Relaxed structures: Sc3In2N5

In Sc3In2N5, one Sc atom in 9 (site 1 of 2) was replaced by Ca or Ti. All runs used one cell of 30 atoms, in which the atoms and the lattice relaxed.

Sc3In2N5 (C2/m), relaxed in revTPSS (VASP):
{"group": "C2/m", "cell": {"a": 10.67, "b": 3.254, "c": 7.941, "beta": 119.37}, "sites": [["In", "4i", 0.2016, 0, 0.7986], ["N", "2c", 0, 0, 0.5], ["N", "4i", 0.0939, 0.5, 0.8994], ["N", "4i", 0.1943, 0, 0.3058], ["Sc", "2a", 0, 0, 0], ["Sc", "4i", 0.0998, 0.5, 0.4007]]}

Ca substituting for Sc (site 1 of 2) in Sc3In2N5 (C2/m), 1 in 9, relaxed in PBEsol (Quantum ESPRESSO):
{"group": "C2/m", "cell": {"a": 10.588, "b": 9.736, "c": 7.909, "beta": 119.09}, "sites": [["Ca", "2a", 0, 0, 0], ["In", "4i", 0.2006, 0, 0.7983], ["In", "8j", 0.2026, 0.3342, 0.7984], ["N", "2c", 0, 0, 0.5], ["N", "4h", 0, 0.3335, 0.5], ["N", "4i", 0.094, 0.5, 0.9017], ["N", "4i", 0.203, 0, 0.3206], ["N", "8j", 0.0971, 0.1746, 0.8926], ["N", "8j", 0.1933, 0.333, 0.306], ["Sc", "4g", 0, 0.3336, 0], ["Sc", "4i", 0.0985, 0.5, 0.3985], ["Sc", "8j", 0.1006, 0.1671, 0.4012]]}

Ca substituting for Sc (site 1 of 2) in Sc3In2N5 (C2/m), 1 in 9, relaxed in revTPSS (VASP):
{"group": "C2/m", "cell": {"a": 10.695, "b": 9.822, "c": 7.98, "beta": 119.11}, "sites": [["Ca", "2a", 0, 0, 0], ["In", "4i", 0.201, 0, 0.7992], ["In", "8j", 0.2031, 0.3343, 0.7992], ["N", "2c", 0, 0, 0.5], ["N", "4h", 0, 0.3335, 0.5], ["N", "4i", 0.0939, 0.5, 0.9013], ["N", "4i", 0.2031, 0, 0.3204], ["N", "8j", 0.0969, 0.1745, 0.8924], ["N", "8j", 0.1935, 0.333, 0.3056], ["Sc", "4g", 0, 0.3335, 0], ["Sc", "4i", 0.0981, 0.5, 0.3986], ["Sc", "8j", 0.1006, 0.1671, 0.4019]]}

Ti substituting for Sc (site 1 of 2) in Sc3In2N5 (C2/m), 1 in 9, spin-polarized, relaxed in PBEsol (Quantum ESPRESSO):
{"group": "C2/m", "cell": {"a": 10.586, "b": 9.629, "c": 7.837, "beta": 119.57}, "sites": [["In", "4i", 0.2021, 0, 0.7977], ["In", "8j", 0.2012, 0.3333, 0.797], ["N", "2c", 0, 0, 0.5], ["N", "4h", 0, 0.3329, 0.5], ["N", "4i", 0.0946, 0.5, 0.8984], ["N", "4i", 0.1889, 0, 0.2955], ["N", "8j", 0.0919, 0.1608, 0.9041], ["N", "8j", 0.1945, 0.3333, 0.3052], ["Sc", "4g", 0, 0.3319, 0], ["Sc", "4i", 0.1004, 0.5, 0.4008], ["Sc", "8j", 0.0988, 0.1659, 0.3984], ["Ti", "2a", 0, 0, 0]]}

Ti substituting for Sc (site 1 of 2) in Sc3In2N5 (C2/m), 1 in 9, spin-polarized, relaxed in revTPSS (VASP):
{"group": "C2/m", "cell": {"a": 10.688, "b": 9.712, "c": 7.907, "beta": 119.56}, "sites": [["In", "4i", 0.2022, 0, 0.7987], ["In", "8j", 0.2016, 0.3333, 0.7981], ["N", "2c", 0, 0, 0.5], ["N", "4h", 0, 0.3329, 0.5], ["N", "4i", 0.0943, 0.5, 0.8981], ["N", "4i", 0.1893, 0, 0.2959], ["N", "8j", 0.0916, 0.1608, 0.9036], ["N", "8j", 0.1947, 0.3333, 0.3051], ["Sc", "4g", 0, 0.332, 0], ["Sc", "4i", 0.1007, 0.5, 0.4019], ["Sc", "8j", 0.0989, 0.1659, 0.3991], ["Ti", "2a", 0, 0, 0]]}
